Relaxed structures from a DFT study of Li on Zn's site in ZnSe (F-43m)

They can include metastable forms and reference structures, such as a clean host or a free molecule. Learned potentials proposed many of the starting structures, and made any amorphous part.

A periodic cell (LiSe27Zn26, charge -1), relaxed in r2SCAN:
54
Lattice="-8.4998 0 8.4998 0 8.4998 8.4998 -8.4998 8.4998 0" pbc="T T T"
Se -7.083 7.082 4.239
Se -9.919 9.92 4.24
Se -4.249 4.252 4.25
Zn -5.671 5.682 5.669
Zn -8.501 8.506 5.652
Zn -11.327 11.339 5.671
Se -7.08 4.244 7.08
Se -9.916 7.08 7.082
Se -4.24 7.082 7.084
Se -12.756 9.92 7.08
Se -7.081 9.915 7.083
Se -9.916 12.761 7.083
Zn -8.501 5.658 8.5
Zn -11.346 8.506 8.497
Zn -5.653 8.507 8.501
Zn -14.189 11.321 8.532
Zn -8.499 11.351 8.5
Zn -11.324 14.186 8.536
Li -8.489 16.954 8.508
Se -9.921 4.243 9.922
Se -12.76 7.083 9.917
Se -7.082 7.081 9.917
Se -15.592 9.921 9.908
Se -9.917 9.915 9.918
Se -4.24 9.919 9.921
Se -12.754 12.743 9.913
Se -7.082 12.76 9.917
Se -9.937 15.575 9.934
Zn -11.33 5.684 11.33
Zn -14.189 8.549 11.31
Zn -8.5 8.505 11.346
Zn -16.966 11.322 11.311
Zn -11.341 11.343 11.341
Zn -5.672 11.338 11.328
Zn -14.163 14.163 11.337
Zn -8.538 14.185 11.32
Zn -11.323 16.974 11.322
Se -15.585 12.743 12.747
Se -9.917 7.083 12.763
Se -12.748 9.908 12.752
Se -7.08 9.918 12.758
Se -9.91 12.74 12.755
Se -12.749 15.579 12.75
Zn -11.309 8.549 14.193
Zn -14.158 11.343 14.158
Zn -8.536 11.317 14.192
Zn -16.963 14.186 14.177
Zn -11.337 14.16 14.16
Zn -14.175 16.974 14.174
Se -9.901 9.911 15.602
Se -12.743 12.741 15.588
Se -15.561 15.574 15.562
Zn -11.309 11.317 16.965
Zn -14.176 14.185 16.961

A periodic cell (LiSe27Zn26, charge +1), relaxed in r2SCAN:
54
Lattice="-8.4998 0 8.4998 0 8.4998 8.4998 -8.4998 8.4998 0" pbc="T T T"
Zn -5.649 2.84 2.852
Zn -5.471 8.207 3.029
Se -4.252 4.303 4.247
Se -7.175 7.083 4.223
Se -9.947 9.939 4.206
Zn -3.075 8.197 5.425
Zn -2.854 2.848 5.644
Zn -5.631 5.78 5.623
Zn -8.365 2.907 5.744
Zn -8.543 8.573 5.652
Zn -5.701 11.324 5.698
Zn -8.443 14.068 5.662
Se -7.053 4.462 7.046
Se -9.953 7.133 7.046
Se -12.793 9.939 7.05
Se -7.093 9.905 7.09
Se -9.925 12.722 7.075
Se -4.225 7.085 7.167
Zn -5.726 2.929 8.357
Zn -5.658 14.054 8.436
Zn -8.501 5.824 8.499
Zn -11.348 8.574 8.455
Zn -5.656 8.573 8.537
Zn -8.502 11.342 8.498
Li -8.485 16.43 8.514
Zn -11.258 2.909 8.64
Zn -11.337 14.068 8.558
Se -16.119 10.157 9.375
Se -12.778 7.084 9.823
Se -9.951 4.462 9.949
Se -9.909 9.905 9.907
Se -4.206 9.931 9.946
Se -12.823 12.658 9.92
Se -7.075 12.716 9.924
Se -7.049 7.133 9.951
Se -10.021 15.437 10.027
Zn -8.637 2.927 11.272
Zn -8.464 8.571 11.344
Zn -11.301 11.324 11.298
Zn -8.562 14.055 11.341
Zn -14.169 14.152 11.331
Zn -11.349 16.946 11.35
Zn -11.378 5.78 11.367
Se -12.767 9.913 12.732
Se -15.579 12.658 12.678
Se -9.835 7.084 12.774
Se -7.056 9.932 12.793
Se -9.919 12.643 12.831
Se -12.747 15.534 12.752
Zn -14.151 16.946 14.149
Zn -11.331 14.144 14.168
Se -15.473 15.436 15.478
Se -12.667 12.642 15.58
Se -9.342 10.123 16.164

A periodic cell (LiSe64Zn63, charge -1), relaxed in r2SCAN:
128
Lattice="-11.333 0 11.333 0 11.333 11.333 -11.333 11.333 0" pbc="T T T"
Se -4.25 4.251 4.25
Se -7.085 7.085 4.248
Se -9.918 9.916 4.24
Se -12.752 12.751 4.242
Zn -11.336 11.336 5.647
Zn -5.667 5.673 5.666
Zn -8.51 8.512 5.657
Zn -14.159 14.162 5.658
Se -7.083 4.251 7.083
Se -9.915 7.081 7.082
Se -4.248 7.085 7.085
Se -12.75 9.916 7.081
Se -7.082 9.914 7.082
Se -9.918 12.748 7.081
Se -15.585 12.752 7.08
Se -12.752 15.585 7.081
Zn -8.509 5.661 8.508
Zn -11.336 8.498 8.496
Zn -5.658 8.512 8.509
Zn -14.171 11.334 8.495
Zn -8.497 11.338 8.496
Zn -17.008 14.162 8.506
Zn -11.332 14.173 8.495
Zn -14.158 17.011 8.508
Se -9.915 4.242 9.916
Se -12.748 7.08 9.918
Se -7.082 7.081 9.915
Se -15.585 9.916 9.916
Se -9.916 9.915 9.916
Se -4.241 9.915 9.918
Se -12.751 12.75 9.915
Se -7.081 12.748 9.919
Se -18.424 12.75 9.913
Se -15.585 15.585 9.914
Se -9.917 15.584 9.917
Se -12.75 18.424 9.916
Zn -11.333 5.65 11.333
Zn -5.67 5.667 11.338
Zn -14.17 8.499 11.33
Zn -8.497 8.499 11.335
Zn -17.018 11.336 11.33
Zn -11.334 11.336 11.333
Zn -5.649 11.336 11.335
Zn -14.171 14.173 11.334
Zn -8.496 14.172 11.331
Zn -11.333 17.019 11.332
Li -11.329 22.641 11.336
Zn -19.853 14.148 11.365
Zn -14.151 19.85 11.367
Se -9.917 7.08 12.749
Se -18.424 9.916 12.748
Se -15.585 12.748 12.748
Se -18.412 15.585 12.749
Se -12.748 15.584 12.748
Se -9.916 18.424 12.749
Se -12.751 4.242 12.752
Se -15.584 7.081 12.751
Se -12.75 9.915 12.75
Se -7.081 9.916 12.75
Se -9.915 12.75 12.751
Se -4.242 12.75 12.753
Se -21.245 12.756 12.754
Se -7.081 15.584 12.752
Se -15.591 18.406 12.751
Se -12.765 21.235 12.764
Zn -19.853 11.371 14.145
Zn -22.633 14.149 14.146
Zn -14.159 5.662 14.158
Zn -17.009 8.512 14.156
Zn -11.331 8.498 14.17
Zn -14.17 11.338 14.17
Zn -8.496 11.334 14.171
Zn -17.006 14.169 14.168
Zn -11.335 14.172 14.17
Zn -5.659 14.162 14.159
Zn -19.832 16.994 14.167
Zn -14.169 17.005 14.169
Zn -8.51 17.011 14.157
Zn -16.995 19.83 14.169
Zn -11.368 19.85 14.15
Zn -14.151 22.635 14.151
Se -12.751 7.082 15.585
Se -15.584 9.914 15.585
Se -9.916 9.916 15.586
Se -18.411 12.747 15.588
Se -12.748 12.748 15.586
Se -7.081 12.751 15.586
Se -21.25 15.586 15.588
Se -15.582 15.579 15.584
Se -9.914 15.584 15.585
Se -18.416 18.412 15.584
Se -12.75 18.406 15.591
Se -15.59 21.246 15.591
Zn -11.328 5.667 16.997
Zn -14.157 8.512 17.009
Zn -16.999 11.34 17
Zn -11.331 11.335 17.018
Zn -19.831 14.169 16.993
Zn -14.168 14.168 17.007
Zn -8.508 14.161 17.008
Zn -16.999 16.998 16.999
Zn -11.338 16.999 17.003
Zn -19.83 19.831 17.004
Zn -14.169 19.83 16.995
Zn -17 22.662 16.999
Se -12.748 9.916 18.426
Se -15.587 12.746 18.413
Se -9.914 12.75 18.424
Se -18.415 15.579 18.417
Se -12.748 15.584 18.413
Se -21.248 18.407 18.409
Se -15.582 18.411 18.416
Se -18.408 21.246 18.409
Zn -16.992 14.168 19.832
Zn -19.83 17.005 19.83
Zn -14.167 16.993 19.832
Zn -17.004 19.83 19.83
Zn -22.631 19.85 19.848
Zn -19.848 22.635 19.848
Zn -14.145 11.371 19.855
Zn -11.366 14.147 19.854
Se -12.752 12.753 21.248
Se -18.407 18.406 21.249
Se -21.234 21.235 21.234
Se -15.586 15.585 21.251
Zn -14.146 14.148 22.634
Zn -19.847 19.85 22.63
Zn -16.996 16.999 22.661

A periodic cell (LiSe27Zn26, charge +1), relaxed in HSE06:
54
Lattice="-8.4998 0 8.4998 0 8.4998 8.4998 -8.4998 8.4998 0" pbc="T T T"
Zn -5.651 2.843 2.851
Zn -5.485 8.225 3.015
Se -4.253 4.311 4.247
Se -7.169 7.092 4.218
Se -9.946 9.938 4.205
Zn -3.059 8.216 5.44
Zn -2.853 2.851 5.645
Zn -5.635 5.782 5.628
Zn -8.363 2.904 5.743
Zn -8.543 8.573 5.652
Zn -5.699 11.324 5.695
Zn -8.444 14.071 5.66
Se -7.055 4.46 7.049
Se -9.953 7.133 7.047
Se -12.793 9.939 7.051
Se -7.091 9.904 7.088
Se -9.925 12.725 7.076
Se -4.222 7.095 7.161
Zn -5.728 2.925 8.356
Zn -5.654 14.056 8.435
Zn -8.501 5.824 8.498
Zn -11.349 8.574 8.455
Zn -5.657 8.572 8.538
Zn -8.502 11.341 8.498
Li -8.481 16.41 8.518
Zn -11.257 2.905 8.642
Zn -11.34 14.071 8.557
Se -16.139 10.134 9.356
Se -12.782 7.093 9.829
Se -9.949 4.461 9.947
Se -9.912 9.904 9.908
Se -4.207 9.932 9.946
Se -12.823 12.653 9.92
Se -7.075 12.721 9.923
Se -7.049 7.132 9.951
Se -10.01 15.438 10.017
Zn -8.639 2.924 11.27
Zn -8.463 8.572 11.343
Zn -11.304 11.324 11.3
Zn -8.562 14.056 11.345
Zn -14.167 14.154 11.331
Zn -11.344 16.945 11.345
Zn -11.373 5.782 11.363
Se -12.767 9.905 12.732
Se -15.579 12.654 12.676
Se -9.839 7.094 12.777
Se -7.055 9.931 12.794
Se -9.921 12.637 12.833
Se -12.747 15.536 12.752
Zn -11.332 14.146 14.167
Zn -14.155 16.945 14.154
Se -15.483 15.438 15.488
Se -12.665 12.636 15.579
Se -9.325 10.104 16.178

A periodic cell (LiSe27Zn26, charge -1), relaxed in HSE06:
54
Lattice="-8.4998 0 8.4998 0 8.4998 8.4998 -8.4998 8.4998 0" pbc="T T T"
Se -7.083 7.082 4.239
Se -9.919 9.92 4.24
Se -4.249 4.252 4.25
Zn -5.671 5.682 5.669
Zn -8.501 8.506 5.652
Zn -11.327 11.339 5.671
Se -7.08 4.244 7.08
Se -9.916 7.08 7.082
Se -4.24 7.082 7.084
Se -12.756 9.92 7.08
Se -7.081 9.915 7.083
Se -9.916 12.761 7.083
Zn -8.501 5.658 8.5
Zn -11.346 8.506 8.497
Zn -5.653 8.507 8.501
Zn -14.189 11.321 8.532
Zn -8.499 11.351 8.5
Zn -11.324 14.186 8.536
Li -8.489 16.954 8.508
Se -9.921 4.243 9.922
Se -12.76 7.083 9.917
Se -7.082 7.081 9.917
Se -15.592 9.921 9.908
Se -9.917 9.915 9.918
Se -4.24 9.919 9.921
Se -12.754 12.743 9.913
Se -7.082 12.76 9.917
Se -9.937 15.575 9.934
Zn -11.33 5.684 11.33
Zn -14.189 8.549 11.31
Zn -8.5 8.505 11.346
Zn -16.966 11.322 11.311
Zn -11.341 11.343 11.341
Zn -5.672 11.338 11.328
Zn -14.163 14.163 11.337
Zn -8.538 14.185 11.32
Zn -11.323 16.974 11.322
Se -15.585 12.743 12.747
Se -9.917 7.083 12.763
Se -12.748 9.908 12.752
Se -7.08 9.918 12.758
Se -9.91 12.74 12.755
Se -12.749 15.579 12.75
Zn -11.309 8.549 14.193
Zn -14.158 11.343 14.158
Zn -8.536 11.317 14.192
Zn -16.963 14.186 14.177
Zn -11.337 14.16 14.16
Zn -14.175 16.974 14.174
Se -9.901 9.911 15.602
Se -12.743 12.741 15.588
Se -15.561 15.574 15.562
Zn -11.309 11.317 16.965
Zn -14.176 14.185 16.961

A periodic cell (LiSe27Zn26, net moment 1 μB), relaxed in HSE06:
54
Lattice="-8.4998 0 8.4998 0 8.4998 8.4998 -8.4998 8.4998 0" pbc="T T T"
Zn -5.671 2.849 2.83
Se -7.082 7.081 4.241
Se -9.916 9.917 4.246
Se -4.25 4.251 4.25
Zn -2.831 2.848 5.668
Zn -11.332 5.669 5.667
Zn -5.672 5.686 5.668
Zn -8.498 8.509 5.656
Se -7.08 4.242 7.081
Se -9.916 7.083 7.085
Se -4.244 7.08 7.082
Se -12.753 9.918 7.083
Se -7.083 9.915 7.083
Se -9.916 12.754 7.083
Zn -8.499 5.667 8.499
Zn -11.344 8.51 8.501
Zn -5.658 8.508 8.498
Zn -14.195 11.324 8.532
Zn -8.5 11.351 8.499
Zn -11.328 14.188 8.526
Li -8.492 16.955 8.508
Se -9.917 4.245 9.92
Se -12.756 7.08 9.917
Se -7.084 7.082 9.918
Se -15.598 9.9 9.9
Se -9.915 9.915 9.916
Se -4.247 9.917 9.917
Se -12.754 12.737 9.915
Se -7.083 12.756 9.916
Se -9.938 15.562 9.937
Zn -11.331 5.686 11.33
Zn -5.667 5.67 11.332
Zn -14.188 8.549 11.31
Zn -8.502 8.51 11.343
Zn -2.822 8.497 11.32
Zn -16.967 11.323 11.303
Zn -11.34 11.34 11.341
Zn -8.53 14.187 11.327
Se -15.585 12.738 12.744
Se -9.916 7.079 12.757
Se -12.747 9.902 12.754
Se -7.082 9.917 12.755
Se -9.913 12.736 12.758
Se -12.748 15.578 12.75
Zn -11.306 8.547 14.193
Zn -14.158 11.342 14.159
Zn -8.534 11.319 14.199
Zn -16.971 14.188 14.172
Zn -14.178 16.996 14.177
Se -9.893 9.892 15.607
Se -12.739 12.735 15.587
Se -15.561 15.563 15.562
Zn -11.3 11.319 16.968
Zn -14.171 14.186 16.97

A periodic cell (LiSe27Zn26, charge +1), relaxed in DD-RSH-CAM:
54
Lattice="-8.4998 0 8.4998 0 8.4998 8.4998 -8.4998 8.4998 0" pbc="T T T"
Zn -5.65 2.842 2.852
Zn -5.509 8.254 2.991
Se -4.253 4.317 4.247
Se -7.174 7.1 4.21
Se -9.945 9.939 4.204
Zn -3.038 8.245 5.461
Zn -2.854 2.849 5.644
Zn -5.635 5.792 5.628
Zn -8.543 8.572 5.651
Zn -5.699 11.323 5.695
Zn -8.441 14.068 5.659
Zn -8.364 2.895 5.751
Se -7.056 4.464 7.048
Se -9.955 7.134 7.045
Se -12.794 9.94 7.053
Se -7.091 9.903 7.088
Se -9.926 12.727 7.075
Se -4.214 7.103 7.166
Zn -5.736 2.917 8.357
Zn -5.653 14.054 8.433
Zn -8.501 5.826 8.498
Zn -11.349 8.572 8.455
Zn -5.657 8.571 8.538
Zn -8.501 11.341 8.498
Li -8.481 16.392 8.518
Zn -11.249 2.897 8.64
Zn -11.341 14.069 8.56
Se -16.146 10.103 9.349
Se -12.79 7.1 9.824
Se -9.949 4.465 9.946
Se -9.912 9.903 9.907
Se -4.206 9.933 9.944
Se -12.829 12.646 9.921
Se -7.074 12.724 9.924
Se -7.048 7.133 9.953
Se -10.004 15.445 10.012
Zn -8.638 2.915 11.263
Zn -8.463 8.571 11.343
Zn -11.305 11.323 11.301
Zn -8.564 14.053 11.347
Zn -14.167 14.153 11.332
Zn -11.343 16.947 11.343
Zn -11.373 5.792 11.364
Se -12.769 9.91 12.731
Se -15.578 12.648 12.671
Se -9.834 7.102 12.785
Se -7.057 9.932 12.795
Se -9.922 12.63 12.839
Se -12.747 15.538 12.752
Zn -11.333 14.145 14.167
Zn -14.156 16.947 14.156
Se -15.488 15.445 15.494
Se -12.659 12.629 15.578
Se -9.316 10.073 16.187

A periodic cell (LiSe27Zn26, charge -1), relaxed in DD-RSH-CAM:
54
Lattice="-8.4998 0 8.4998 0 8.4998 8.4998 -8.4998 8.4998 0" pbc="T T T"
Zn -5.673 2.842 2.829
Se -7.082 7.084 4.24
Se -9.921 9.92 4.246
Se -4.25 4.254 4.251
Zn -2.829 2.842 5.671
Zn -5.671 5.682 5.668
Zn -8.501 8.505 5.653
Se -7.078 4.247 7.079
Se -9.918 7.082 7.083
Se -4.242 7.082 7.082
Se -12.754 9.921 7.078
Se -7.083 9.916 7.083
Se -9.916 12.76 7.083
Zn -8.5 5.66 8.499
Zn -11.346 8.507 8.498
Zn -5.654 8.505 8.501
Zn -14.196 11.311 8.529
Zn -8.5 11.351 8.499
Zn -11.317 14.192 8.534
Li -8.491 16.954 8.508
Se -9.92 4.25 9.922
Se -12.758 7.083 9.917
Se -7.083 7.082 9.919
Se -15.608 9.899 9.889
Se -9.916 9.916 9.916
Se -4.247 9.92 9.923
Se -12.753 12.742 9.908
Se -7.082 12.761 9.916
Se -9.914 15.59 9.914
Zn -11.332 5.683 11.331
Zn -14.195 8.546 11.303
Zn -8.499 8.507 11.347
Zn -16.969 11.311 11.302
Zn -11.341 11.341 11.342
Zn -14.161 14.162 11.338
Zn -8.536 14.191 11.315
Zn -11.314 16.976 11.313
Se -15.592 12.742 12.746
Se -12.747 15.587 12.749
Se -9.916 7.083 12.759
Se -12.747 9.902 12.753
Se -7.077 9.92 12.755
Se -9.906 12.74 12.756
Zn -11.3 8.545 14.2
Zn -14.158 11.342 14.158
Zn -8.532 11.307 14.199
Zn -16.965 14.193 14.184
Zn -11.338 14.161 14.16
Zn -14.184 16.975 14.184
Se -9.882 9.891 15.617
Se -12.741 12.739 15.594
Se -15.583 15.591 15.585
Zn -11.3 11.307 16.97
Zn -14.182 14.191 16.962

A periodic cell (LiSe27Zn26, net moment 1 μB), relaxed in DD-RSH-CAM:
54
Lattice="-8.4998 0 8.4998 0 8.4998 8.4998 -8.4998 8.4998 0" pbc="T T T"
Zn -2.818 0.003 2.817
Zn -5.671 2.849 2.83
Se -7.081 7.082 4.241
Se -9.914 9.919 4.247
Se -4.251 4.252 4.25
Zn -5.682 0.003 5.681
Zn -2.831 2.849 5.668
Zn -11.331 5.668 5.669
Zn -5.671 5.685 5.667
Zn -8.497 8.508 5.657
Se -7.08 4.244 7.08
Se -9.915 7.085 7.085
Se -4.244 7.081 7.08
Se -12.752 9.92 7.084
Se -7.083 9.916 7.083
Se -9.916 12.755 7.083
Zn -8.499 5.666 8.499
Zn -11.343 8.509 8.502
Zn -5.658 8.507 8.497
Zn -14.199 11.32 8.53
Zn -8.5 11.349 8.499
Zn -11.327 14.189 8.521
Li -8.491 16.954 8.508
Se -9.918 4.246 9.92
Se -12.756 7.082 9.918
Se -7.085 7.084 9.917
Se -15.609 9.887 9.889
Se -9.915 9.916 9.916
Se -4.248 9.919 9.915
Se -12.754 12.738 9.913
Se -7.083 12.756 9.916
Se -9.928 15.57 9.927
Zn -11.332 5.685 11.33
Zn -5.668 5.67 11.331
Zn -14.191 8.546 11.307
Zn -8.503 8.509 11.343
Zn -16.968 11.32 11.299
Zn -11.34 11.338 11.342
Zn -8.525 14.187 11.326
Se -15.587 12.738 12.744
Se -9.918 7.08 12.756
Se -12.747 9.899 12.754
Se -7.084 9.919 12.753
Se -9.91 12.736 12.758
Se -12.748 15.581 12.75
Zn -11.303 8.545 14.196
Zn -14.158 11.34 14.159
Zn -8.533 11.315 14.203
Zn -16.976 14.189 14.173
Se -9.882 9.878 15.619
Se -12.74 12.736 15.59
Se -15.571 15.571 15.572
Zn -11.296 11.316 16.969
Zn -14.172 14.187 16.975
